Relaxed structures: MgScSe2

In MgScSe2, one Se atom in 18 (next to 3 Mg and 3 Sc) was replaced by N, S or Cl. All runs used one cell of 36 atoms, in which the atoms and the lattice relaxed.

MgScSe2 (P-3m1), relaxed in r2SCAN (our DFT code):
{"group": "P-3m1", "cell": {"a": 3.859, "c": 19.027}, "sites": [["Mg", "1a", 0, 0, 0], ["Mg", "2d", "1/3", "2/3", 0.1663], ["Sc", "1b", 0, 0, 0.5], ["Sc", "2d", "1/3", "2/3", 0.6609], ["Se", "2c", 0, 0, 0.2492], ["Se", "2d", "1/3", "2/3", 0.4178], ["Se", "2d", "1/3", "2/3", 0.9167]]}

MgScSe2 (P-3m1), relaxed in PBEsol (our DFT code):
{"group": "P-3m1", "cell": {"a": 3.827, "c": 18.876}, "sites": [["Mg", "1a", 0, 0, 0], ["Mg", "2d", "1/3", "2/3", 0.1672], ["Sc", "1b", 0, 0, 0.5], ["Sc", "2d", "1/3", "2/3", 0.6597], ["Se", "2c", 0, 0, 0.2512], ["Se", "2d", "1/3", "2/3", 0.4186], ["Se", "2d", "1/3", "2/3", 0.9161]]}

MgScSe2 (P-3m1), relaxed in rMS-RPBEl (VASP):
{"group": "P-3m1", "cell": {"a": 3.89, "c": 19.168}, "sites": [["Mg", "1a", 0, 0, 0], ["Mg", "2d", "1/3", "2/3", 0.8336], ["Sc", "1b", 0, 0, 0.5], ["Sc", "2d", "1/3", "2/3", 0.3397], ["Se", "2c", 0, 0, 0.2495], ["Se", "2d", "1/3", "2/3", 0.0834], ["Se", "2d", "1/3", "2/3", 0.5819]]}

MgScSe2 (P-3m1), relaxed in HSE06 (our DFT code):
{"group": "P-3m1", "cell": {"a": 3.85, "c": 18.964}, "sites": [["Mg", "1a", 0, 0, 0], ["Mg", "2d", "1/3", "2/3", 0.8334], ["Sc", "1b", 0, 0, 0.5], ["Sc", "2d", "1/3", "2/3", 0.3403], ["Se", "2c", 0, 0, 0.2501], ["Se", "2d", "1/3", "2/3", 0.0835], ["Se", "2d", "1/3", "2/3", 0.5817]]}

N substituting for Se (next to 3 Mg and 3 Sc) in MgScSe2 (P-3m1), 1 in 18, relaxed in r2SCAN (our DFT code):
{"group": "P31m", "cell": {"a": 6.647, "c": 18.755}, "sites": [["Mg", "1a", 0, 0, 0.0054], ["Mg", "2b", "1/3", "2/3", 0.0076], ["Mg", "3c", 0, 0.2805, 0.1784], ["Mg", "3c", 0, 0.6672, 0.8375], ["N", "1a", 0, 0, 0.2526], ["Sc", "1a", 0, 0, 0.4868], ["Sc", "2b", "1/3", "2/3", 0.5003], ["Sc", "3c", 0, 0.3334, 0.6593], ["Sc", "3c", 0, 0.7254, 0.326], ["Se", "1a", 0, 0, 0.7506], ["Se", "2b", "1/3", "2/3", 0.2489], ["Se", "2b", "1/3", "2/3", 0.7494], ["Se", "3c", 0, 0.3354, 0.9188], ["Se", "3c", 0, 0.3545, 0.4107], ["Se", "3c", 0, 0.6684, 0.0877], ["Se", "3c", 0, 0.6731, 0.5789]]}

N substituting for Se (next to 3 Mg and 3 Sc) in MgScSe2 (P-3m1), 1 in 18, relaxed in PBEsol (our DFT code):
{"group": "P31m", "cell": {"a": 6.585, "c": 18.616}, "sites": [["Mg", "1a", 0, 0, 0.0063], ["Mg", "2b", "1/3", "2/3", 0.0071], ["Mg", "3c", 0, 0.281, 0.1795], ["Mg", "3c", 0, 0.6674, 0.8364], ["N", "1a", 0, 0, 0.2555], ["Sc", "1a", 0, 0, 0.4889], ["Sc", "2b", "1/3", "2/3", 0.4996], ["Sc", "3c", 0, 0.3351, 0.6582], ["Sc", "3c", 0, 0.721, 0.3266], ["Se", "1a", 0, 0, 0.7485], ["Se", "2b", "1/3", "2/3", 0.2497], ["Se", "2b", "1/3", "2/3", 0.7482], ["Se", "3c", 0, 0.3349, 0.9187], ["Se", "3c", 0, 0.3531, 0.4108], ["Se", "3c", 0, 0.6654, 0.0889], ["Se", "3c", 0, 0.6727, 0.5782]]}

N substituting for Se (next to 3 Mg and 3 Sc) in MgScSe2 (P-3m1), 1 in 18, relaxed in rMS-RPBEl (VASP):
{"group": "P31m", "cell": {"a": 6.7, "c": 18.893}, "sites": [["Mg", "1a", 0, 0, 0.0054], ["Mg", "2b", "1/3", "2/3", 0.0074], ["Mg", "3c", 0, 0.2799, 0.1785], ["Mg", "3c", 0, 0.6675, 0.8373], ["N", "1a", 0, 0, 0.2528], ["Sc", "1a", 0, 0, 0.487], ["Sc", "2b", "1/3", "2/3", 0.5012], ["Sc", "3c", 0, 0.3345, 0.6589], ["Sc", "3c", 0, 0.7246, 0.3265], ["Se", "1a", 0, 0, 0.7503], ["Se", "2b", "1/3", "2/3", 0.249], ["Se", "2b", "1/3", "2/3", 0.7492], ["Se", "3c", 0, 0.3356, 0.9185], ["Se", "3c", 0, 0.3562, 0.4109], ["Se", "3c", 0, 0.6682, 0.0876], ["Se", "3c", 0, 0.6743, 0.5789]]}

N substituting for Se (next to 3 Mg and 3 Sc) in MgScSe2 (P-3m1), 1 in 18, relaxed in HSE06 (our DFT code):
{"group": "P31m", "cell": {"a": 6.638, "c": 18.676}, "sites": [["Mg", "1a", 0, 0, 0.0056], ["Mg", "2b", "1/3", "2/3", 0.0073], ["Mg", "3c", 0, 0.2808, 0.1786], ["Mg", "3c", 0, 0.6676, 0.8369], ["N", "1a", 0, 0, 0.2529], ["Sc", "1a", 0, 0, 0.4848], ["Sc", "2b", "1/3", "2/3", 0.5026], ["Sc", "3c", 0, 0.3333, 0.6576], ["Sc", "3c", 0, 0.7304, 0.3272], ["Se", "1a", 0, 0, 0.75], ["Se", "2b", "1/3", "2/3", 0.2504], ["Se", "2b", "1/3", "2/3", 0.7484], ["Se", "3c", 0, 0.3356, 0.9187], ["Se", "3c", 0, 0.3594, 0.4109], ["Se", "3c", 0, 0.6674, 0.0882], ["Se", "3c", 0, 0.6758, 0.5784]]}

S substituting for Se (next to 3 Mg and 3 Sc) in MgScSe2 (P-3m1), 1 in 18, relaxed in r2SCAN (our DFT code):
{"group": "P31m", "cell": {"a": 6.669, "c": 18.972}, "sites": [["Mg", "1a", 0, 0, 0.0011], ["Mg", "2b", "1/3", "2/3", 0.0014], ["Mg", "3c", 0, 0.3241, 0.1684], ["Mg", "3c", 0, 0.6666, 0.8343], ["S", "1a", 0, 0, 0.2495], ["Sc", "1a", 0, 0, 0.4979], ["Sc", "2b", "1/3", "2/3", 0.4996], ["Sc", "3c", 0, 0.3328, 0.6607], ["Sc", "3c", 0, 0.6778, 0.3367], ["Se", "1a", 0, 0, 0.751], ["Se", "2b", "1/3", "2/3", 0.2487], ["Se", "2b", "1/3", "2/3", 0.7508], ["Se", "3c", 0, 0.3337, 0.9175], ["Se", "3c", 0, 0.3379, 0.4162], ["Se", "3c", 0, 0.6665, 0.0846], ["Se", "3c", 0, 0.6673, 0.5815]]}

S substituting for Se (next to 3 Mg and 3 Sc) in MgScSe2 (P-3m1), 1 in 18, relaxed in PBEsol (our DFT code):
{"group": "P31m", "cell": {"a": 6.612, "c": 18.824}, "sites": [["Mg", "1a", 0, 0, 0.0014], ["Mg", "2b", "1/3", "2/3", 0.0013], ["Mg", "3c", 0, 0.3238, 0.1695], ["Mg", "3c", 0, 0.6667, 0.8334], ["S", "1a", 0, 0, 0.2516], ["Sc", "1a", 0, 0, 0.4974], ["Sc", "2b", "1/3", "2/3", 0.4997], ["Sc", "3c", 0, 0.3332, 0.6595], ["Sc", "3c", 0, 0.6784, 0.3377], ["Se", "1a", 0, 0, 0.749], ["Se", "2b", "1/3", "2/3", 0.2505], ["Se", "2b", "1/3", "2/3", 0.7489], ["Se", "3c", 0, 0.3336, 0.9169], ["Se", "3c", 0, 0.3388, 0.4169], ["Se", "3c", 0, 0.6659, 0.0853], ["Se", "3c", 0, 0.6678, 0.5806]]}

S substituting for Se (next to 3 Mg and 3 Sc) in MgScSe2 (P-3m1), 1 in 18, relaxed in rMS-RPBEl (VASP):
{"group": "P31m", "cell": {"a": 6.722, "c": 19.118}, "sites": [["Mg", "1a", 0, 0, 0.0012], ["Mg", "2b", "1/3", "2/3", 0.0013], ["Mg", "3c", 0, 0.3247, 0.1685], ["Mg", "3c", 0, 0.6664, 0.8342], ["S", "1a", 0, 0, 0.2492], ["Sc", "1a", 0, 0, 0.497], ["Sc", "2b", "1/3", "2/3", 0.5002], ["Sc", "3c", 0, 0.332, 0.6602], ["Sc", "3c", 0, 0.6809, 0.3372], ["Se", "1a", 0, 0, 0.7509], ["Se", "2b", "1/3", "2/3", 0.2491], ["Se", "2b", "1/3", "2/3", 0.7505], ["Se", "3c", 0, 0.3337, 0.9174], ["Se", "3c", 0, 0.3403, 0.4164], ["Se", "3c", 0, 0.6665, 0.0847], ["Se", "3c", 0, 0.6677, 0.5813]]}

S substituting for Se (next to 3 Mg and 3 Sc) in MgScSe2 (P-3m1), 1 in 18, relaxed in HSE06 (our DFT code):
{"group": "P31m", "cell": {"a": 6.651, "c": 18.916}, "sites": [["Mg", "1a", 0, 0, 0.0012], ["Mg", "2b", "1/3", "2/3", 0.0014], ["Mg", "3c", 0, 0.3243, 0.1688], ["Mg", "3c", 0, 0.6664, 0.834], ["S", "1a", 0, 0, 0.2503], ["Sc", "1a", 0, 0, 0.4972], ["Sc", "2b", "1/3", "2/3", 0.4999], ["Sc", "3c", 0, 0.3319, 0.6595], ["Sc", "3c", 0, 0.68, 0.3378], ["Se", "1a", 0, 0, 0.7502], ["Se", "2b", "1/3", "2/3", 0.2496], ["Se", "2b", "1/3", "2/3", 0.7498], ["Se", "3c", 0, 0.3337, 0.9172], ["Se", "3c", 0, 0.3396, 0.4166], ["Se", "3c", 0, 0.6664, 0.0849], ["Se", "3c", 0, 0.6675, 0.581]]}

Cl substituting for Se (next to 3 Mg and 3 Sc) in MgScSe2 (P-3m1), 1 in 18, relaxed in r2SCAN (our DFT code):
{"group": "P31m", "cell": {"a": 6.682, "c": 19.067}, "sites": [["Cl", "1a", 0, 0, 0.2464], ["Mg", "1a", 0, 0, 0.9974], ["Mg", "2b", "1/3", "2/3", 0.9986], ["Mg", "3c", 0, 0.3449, 0.1638], ["Mg", "3c", 0, 0.6666, 0.8325], ["Sc", "1a", 0, 0, 0.5044], ["Sc", "2b", "1/3", "2/3", 0.4969], ["Sc", "3c", 0, 0.3353, 0.6612], ["Sc", "3c", 0, 0.6442, 0.3434], ["Se", "1a", 0, 0, 0.7514], ["Se", "2b", "1/3", "2/3", 0.2478], ["Se", "2b", "1/3", "2/3", 0.7518], ["Se", "3c", 0, 0.3202, 0.4183], ["Se", "3c", 0, 0.3341, 0.9176], ["Se", "3c", 0, 0.6639, 0.5824], ["Se", "3c", 0, 0.6723, 0.0842]]}

Cl substituting for Se (next to 3 Mg and 3 Sc) in MgScSe2 (P-3m1), 1 in 18, relaxed in PBEsol (our DFT code):
{"group": "P31m", "cell": {"a": 6.628, "c": 18.909}, "sites": [["Cl", "1a", 0, 0, 0.2504], ["Mg", "1a", 0, 0, 0.9973], ["Mg", "2b", "1/3", "2/3", 0.999], ["Mg", "3c", 0, 0.344, 0.1648], ["Mg", "3c", 0, 0.6665, 0.8319], ["Sc", "1a", 0, 0, 0.5032], ["Sc", "2b", "1/3", "2/3", 0.4979], ["Sc", "3c", 0, 0.3339, 0.66], ["Sc", "3c", 0, 0.6477, 0.3438], ["Se", "1a", 0, 0, 0.7493], ["Se", "2b", "1/3", "2/3", 0.25], ["Se", "2b", "1/3", "2/3", 0.7493], ["Se", "3c", 0, 0.3226, 0.4189], ["Se", "3c", 0, 0.3344, 0.9167], ["Se", "3c", 0, 0.6642, 0.5815], ["Se", "3c", 0, 0.6728, 0.0848]]}

Cl substituting for Se (next to 3 Mg and 3 Sc) in MgScSe2 (P-3m1), 1 in 18, relaxed in rMS-RPBEl (VASP):
{"group": "P31m", "cell": {"a": 6.744, "c": 19.223}, "sites": [["Cl", "1a", 0, 0, 0.2425], ["Mg", "1a", 0, 0, 0.9974], ["Mg", "2b", "1/3", "2/3", 0.9984], ["Mg", "3c", 0, 0.3424, 0.1636], ["Mg", "3c", 0, 0.6656, 0.8325], ["Sc", "1a", 0, 0, 0.5099], ["Sc", "2b", "1/3", "2/3", 0.4949], ["Sc", "3c", 0, 0.3321, 0.6607], ["Sc", "3c", 0, 0.6326, 0.3453], ["Se", "1a", 0, 0, 0.7513], ["Se", "2b", "1/3", "2/3", 0.248], ["Se", "2b", "1/3", "2/3", 0.7514], ["Se", "3c", 0, 0.3096, 0.419], ["Se", "3c", 0, 0.3338, 0.9172], ["Se", "3c", 0, 0.6587, 0.5824], ["Se", "3c", 0, 0.671, 0.0838]]}

Cl substituting for Se (next to 3 Mg and 3 Sc) in MgScSe2 (P-3m1), 1 in 18, relaxed in HSE06 (our DFT code):
{"group": "P31m", "cell": {"a": 6.671, "c": 19.015}, "sites": [["Cl", "1a", 0, 0, 0.2452], ["Mg", "1a", 0, 0, 0.9974], ["Mg", "2b", "1/3", "2/3", 0.9986], ["Mg", "3c", 0, 0.343, 0.1639], ["Mg", "3c", 0, 0.6667, 0.8324], ["Sc", "1a", 0, 0, 0.5077], ["Sc", "2b", "1/3", "2/3", 0.4958], ["Sc", "3c", 0, 0.3368, 0.66], ["Sc", "3c", 0, 0.6373, 0.3452], ["Se", "1a", 0, 0, 0.75], ["Se", "2b", "1/3", "2/3", 0.2488], ["Se", "2b", "1/3", "2/3", 0.7509], ["Se", "3c", 0, 0.3141, 0.4189], ["Se", "3c", 0, 0.3339, 0.9171], ["Se", "3c", 0, 0.6625, 0.5822], ["Se", "3c", 0, 0.6715, 0.0842]]}
